Computed properties of TaNb2Si2 (P4/mbm)

TaNb2Si2 was derived from Nb3Si2 (P4/mbm) by replacing 33.3% of the Nb by Ta in an ordered pattern.

Structure relaxed by r2SCAN in the program VASP. Also run on that structure: all-electron PBEsol (FLEUR). Relaxed separately: the machine-learned potential PET-OMAD-S and MS-B86bl (VASP).

Computing times, on virtual CPUs of a shared Intel Xeon server
Method | k-points | One run
r2SCAN (VASP) | 5×5×9 | not given
PBEsol (FLEUR) | 5×5×9 | 8.3 min on 1 CPU
rSCAN (Quantum ESPRESSO) | 5×5×9 | not given
MS-B86bl (VASP) | 5×5×9 | not given
PET-OMAD-S | n/a | under 1 s on 1 CPU
One run is the wall time to compute the 10-atom cell from scratch, at fixed geometry with those k-points, plus any analysis of its bands, orbitals and charges, which differs between methods.

MS-B86bl is a meta-GGA “made simple”, meant for molecules on metals. The density of states is a broadened average over interpolated bands, and can be 20% or more from the value at the Fermi level itself.

Tetragonal, P4/mbm (No. 127), with a = 6.707 Å, c = 3.503 Å
Si 4g (0.128, 0.372, 0)
Ta 2a (0, 0, 0)
Nb 4h (0.328, 0.172, 1/2)

Property | Method and value
Formation energy (eV/atom) | r2SCAN gives −0.691, PET-OMAD-S gives −0.716, MS-B86bl gives −0.623
Volume per atom (Å³) | r2SCAN gives 15.76, PET-OMAD-S gives 15.52, MS-B86bl gives 15.71
Bulk modulus (GPa) | r2SCAN gives 211, PET-OMAD-S gives 183
Density of states within 0.4 eV of E_F (states/eV per atom) | r2SCAN gives 0.51, MS-B86bl gives 0.53, PBEsol gives 0.56
Shear modulus (GPa) | r2SCAN gives 124, PET-OMAD-S gives 100
Debye temperature from elasticity (K) | r2SCAN gives 492, PET-OMAD-S gives 442

It has no band gap in r2SCAN, and the states at the Fermi level are mainly Nb d and Ta d.

At 0 K, PBEsol in the program VASP finds no imaginary vibration at the zone centre. Its r2SCAN energy of mixing from Nb3Si2 and Ta3Si2 in the P4/mbm structure is −23 meV/atom.